Triclinic In2Ga4P3As3 from first principles

This crystal was modelled from Ga2PAs (R3m; itself made from GaAs by substitution) by replacing 33.3% of the Ga by In in an ordered pattern.

Our DFT code relaxed the cell in PBEsol, with our DFT code's soft PAW datasets, plane waves to 420 eV, Gaussian smearing of 0.02 eV. That geometry also served for the hybrid HSE06@PBE (GPAW). A copy was also relaxed with the machine-learned potential PET-OMat-S.

Computing times, on virtual CPUs of a shared Intel Xeon (Granite Rapids) server
Method | k-points | One run
PBEsol (our DFT code) | 4×4×4 | 4.3 min on 1 CPU
r2SCAN (our DFT code) | 4×4×4 | 2.7 min on 2 CPUs
HSE06@PBE (GPAW) | 2×2×2 | not given
PET-OMat-S | n/a | under 1 s on 1 CPU
One run is the wall time to compute the 12-atom cell from scratch, at fixed geometry with those k-points, plus any analysis of its bands, orbitals and charges, which differs between methods.

The formation energy's elemental references include orthorhombic P.

The crystal is triclinic (P1). Its primitive cell in extended XYZ format, in Å:
12
Lattice="-0.0003 -2.3071 6.5615 -0.0002 -6.9608 -0.014 6.039 -3.4802 -0.0072" pbc="T T T"
P 0.017 -4.733 5.69
P 3.904 -4.567 5.702
P 2.128 -8.066 5.825
In 6.01 -5.789 6.511
In 2.051 -8.116 3.305
Ga 4.069 -9.265 6.496
Ga 2.009 -5.792 6.5
Ga 0.004 -4.635 3.325
Ga 3.972 -4.632 3.328
As 5.923 -10.396 2.533
As 4.151 -6.89 2.404
As 1.992 -3.578 2.398

Property | Method and value
Band gap (eV) | PBEsol gives 0.58, HSE06@PBE gives 1.43
Formation energy (eV/atom) | PBEsol gives −0.290, PET-OMat-S gives −0.309
Volume per atom (Å³) | PBEsol gives 23.00, PET-OMat-S gives 24.07
Bulk modulus (GPa) | PBEsol gives 71, PET-OMat-S gives 61

In PBEsol the gap is direct in this ordered cell; the conduction edge is mainly Ga s and P s. The tight-binding model GFN1-xTB has no result, as it failed a test of convergence.

At 0 K, PBEsol finds no imaginary vibration at the zone centre.